Relaxed structures: SrPbMgH6

Shear strain was applied to SrPbMgH6 between [0001] and [1-100]. The strain is the decrease of the right angle between them, in hundredths of a radian. Indices refer to the conventional cell of the ordered crystal (P3m1). Only the atoms relaxed in the strained cells.

SrPbMgH6 (P3m1), +1.2% shear strain between [0001] and [1-100], relaxed in HSE06 (VASP):
{"group": "Cm", "cell": {"a": 9.63, "b": 5.56, "c": 4.174, "beta": 90.69}, "sites": [["H", "2a", 0.1709, 0, 0.2738], ["H", "2a", 0.3208, 0.5, 0.7801], ["H", "4b", 0.0878, 0.2702, 0.7812], ["H", "4b", 0.4138, 0.2423, 0.2729], ["Mg", "2a", 0.0009, 0, 0.9637], ["Pb", "2a", 0.3364, 0, 0.6187], ["Sr", "2a", 0.1679, 0.5, 0.2555]]}

SrPbMgH6 (P3m1), +1.2% shear strain between [0001] and [1-100], relaxed in r2SCAN (VASP):
{"group": "Cm", "cell": {"a": 9.633, "b": 5.562, "c": 4.179, "beta": 90.69}, "sites": [["H", "2a", 0.1706, 0, 0.2723], ["H", "2a", 0.3213, 0.5, 0.7813], ["H", "4b", 0.0874, 0.2693, 0.7826], ["H", "4b", 0.4141, 0.243, 0.2714], ["Mg", "2a", 0.0008, 0, 0.9661], ["Pb", "2a", 0.3365, 0, 0.6154], ["Sr", "2a", 0.1678, 0.5, 0.2568]]}

SrPbMgH6 (P3m1), +2.4% shear strain between [0001] and [1-100], relaxed in HSE06 (VASP):
{"group": "Cm", "cell": {"a": 9.631, "b": 5.56, "c": 4.174, "beta": 91.38}, "sites": [["H", "2a", 0.1703, 0, 0.2743], ["H", "2a", 0.3206, 0.5, 0.7794], ["H", "4b", 0.0861, 0.2717, 0.7815], ["H", "4b", 0.4134, 0.242, 0.2724], ["Mg", "2a", 0.0017, 0, 0.9642], ["Pb", "2a", 0.3395, 0, 0.6191], ["Sr", "2a", 0.169, 0.5, 0.2552]]}

SrPbMgH6 (P3m1), +2.4% shear strain between [0001] and [1-100], relaxed in PBEsol (GPAW):
{"group": "Cm", "cell": {"a": 9.466, "b": 5.465, "c": 4.122, "beta": 91.38}, "sites": [["H", "2a", 0.1703, 0, 0.2738], ["H", "2a", 0.3171, 0.5, 0.7741], ["H", "4b", 0.0883, 0.2755, 0.7746], ["H", "4b", 0.4138, 0.2426, 0.2711], ["Mg", "2a", 0.0012, 0, 0.9631], ["Pb", "2a", 0.3389, 0, 0.6373], ["Sr", "2a", 0.1683, 0.5, 0.2601]]}

SrPbMgH6 (P3m1), +2.4% shear strain between [0001] and [1-100], relaxed in r2SCAN (VASP):
{"group": "Cm", "cell": {"a": 9.634, "b": 5.562, "c": 4.179, "beta": 91.38}, "sites": [["H", "2a", 0.1699, 0, 0.2729], ["H", "2a", 0.3211, 0.5, 0.7805], ["H", "4b", 0.0857, 0.2707, 0.7829], ["H", "4b", 0.4137, 0.2428, 0.2709], ["Mg", "2a", 0.0015, 0, 0.9666], ["Pb", "2a", 0.3397, 0, 0.6159], ["Sr", "2a", 0.169, 0.5, 0.2565]]}

SrPbMgH6 (P3m1), +3.6% shear strain between [0001] and [1-100], relaxed in HSE06 (VASP):
{"group": "Cm", "cell": {"a": 9.632, "b": 5.56, "c": 4.174, "beta": 92.06}, "sites": [["H", "2a", 0.1696, 0, 0.2748], ["H", "2a", 0.3204, 0.5, 0.7788], ["H", "4b", 0.0844, 0.2729, 0.7817], ["H", "4b", 0.4131, 0.2418, 0.2718], ["Mg", "2a", 0.0023, 0, 0.9647], ["Pb", "2a", 0.3426, 0, 0.6197], ["Sr", "2a", 0.1701, 0.5, 0.2549]]}

SrPbMgH6 (P3m1), +3.6% shear strain between [0001] and [1-100], relaxed in PBEsol (GPAW):
{"group": "Cm", "cell": {"a": 9.467, "b": 5.465, "c": 4.122, "beta": 92.06}, "sites": [["H", "2a", 0.1698, 0, 0.2748], ["H", "2a", 0.3168, 0.5, 0.774], ["H", "4b", 0.0871, 0.2763, 0.7749], ["H", "4b", 0.4134, 0.2424, 0.2704], ["Mg", "2a", 0.0017, 0, 0.9634], ["Pb", "2a", 0.3415, 0, 0.6373], ["Sr", "2a", 0.1691, 0.5, 0.26]]}

SrPbMgH6 (P3m1), +3.6% shear strain between [0001] and [1-100], relaxed in r2SCAN (VASP):
{"group": "Cm", "cell": {"a": 9.635, "b": 5.562, "c": 4.179, "beta": 92.06}, "sites": [["H", "2a", 0.1693, 0, 0.2734], ["H", "2a", 0.3209, 0.5, 0.7797], ["H", "4b", 0.0839, 0.2719, 0.7832], ["H", "4b", 0.4134, 0.2425, 0.2702], ["Mg", "2a", 0.002, 0, 0.9673], ["Pb", "2a", 0.3429, 0, 0.6166], ["Sr", "2a", 0.1701, 0.5, 0.2561]]}
